Relaxed structures: GeSi2N4

In GeSi2N4, one Ge atom in 4 was replaced by B, Cr or Sb. All runs used one cell of 28 atoms, in which the atoms and the lattice relaxed.

B substituting for Ge in GeSi2N4 (Cc), 1 in 4, relaxed in PBEsol (VASP):
28
Lattice="6.4677 -0.0027 -0.0007 -0.0024 4.5796 4.5817 0.0015 -4.6044 4.6067" pbc="T T T"
Si 4.849 0.613 0.63
Ge 1.615 1.688 1.712
N 1.801 -0.143 2.024
N 6.129 -2.098 2.168
N 4.653 0.286 2.34
N 3.56 -2.356 2.512
N 0.114 2.351 2.611
Si 3.265 -0.668 2.857
Si 5.641 1.165 3.511
Ge 6.433 -1.759 3.932
Ge 3.274 2.846 4.101
N 0.213 0.028 4.296
N 1.488 -2.61 4.505
N 3.033 -0.304 4.572
N 6.247 4.344 4.582
N 4.703 1.92 4.749
N 5.004 -2.293 4.943
N 1.736 2.241 4.886
Si 1.615 0.537 5.166
Si 0.715 3.375 5.706
Si 4.066 -1.077 5.763
B 4.853 1.683 6.301
N 5.043 0.11 6.587
N 3.105 -1.995 6.89
N 1.442 0.25 6.885
Si 6.428 -0.513 7.453
Si 2.519 1.127 7.968
N 3.454 0.048 8.954

Cr substituting for Ge in GeSi2N4 (Cc), 1 in 4, spin-polarized, relaxed in PBEsol (VASP):
28
Lattice="6.5292 -0.0035 -0.0114 -0.0106 4.674 4.6604 -0.0056 -4.6771 4.6635" pbc="T T T"
Si 4.898 0.594 0.601
Ge 1.626 1.714 1.732
N 1.841 -0.091 2.048
N 6.339 -2.038 2.257
N 4.692 0.279 2.337
N 3.418 -2.311 2.637
N 0.164 2.359 2.65
Si 3.263 -0.594 2.934
Si 5.715 1.175 3.468
Ge 6.515 -1.727 4.056
Ge 3.254 2.959 4.069
N 0.205 0.084 4.386
N 1.459 -2.654 4.606
N 4.742 2.041 4.608
N 3.056 -0.271 4.669
N 6.317 4.401 4.661
N 5.043 -2.364 4.971
N 1.779 2.312 4.977
Si 1.625 0.593 5.269
Si 4.066 -1.185 5.805
Si 0.8 3.494 5.803
Cr 4.874 1.69 6.385
N 5.095 -0.11 6.72
N 3.083 -2.03 6.94
N 1.42 0.273 7
Si -0.007 -0.596 7.604
Si 2.438 1.175 8.131
N 3.458 0.086 9.048

Sb substituting for Ge in GeSi2N4 (Cc), 1 in 4, spin-polarized, relaxed in PBEsol (VASP) (doubtful):
28
Lattice="6.5473 -0.0389 -0.0379 -0.0548 4.7768 4.7422 0.0008 -4.7411 4.7065" pbc="T T T"
Si 4.923 0.553 0.563
Ge 1.6 1.731 1.747
N 1.846 -0.051 2.062
N 6.443 -2.048 2.293
N 4.692 0.255 2.321
N 0.204 2.366 2.716
N 3.246 -2.229 2.812
Si 3.228 -0.531 3.002
Si 5.72 1.172 3.447
Si 2.382 -3.525 3.544
Ge 3.226 3.05 4.03
Ge -0.011 -1.698 4.135
N 0.187 0.131 4.457
N 4.747 2.15 4.47
N 1.403 -2.698 4.688
N 6.317 4.431 4.724
N 3.067 -0.233 4.761
N 5.059 -2.455 4.975
N 1.803 2.386 5.068
Si 1.62 0.645 5.368
Si 4.071 -1.285 5.834
Si 0.814 3.587 5.909
Sb 4.748 1.674 6.454
N 5.157 -0.348 6.788
N 3.048 -2.063 6.965
N 1.38 0.308 7.111
Si 0.008 -0.666 7.735
N 3.43 0.127 9.102
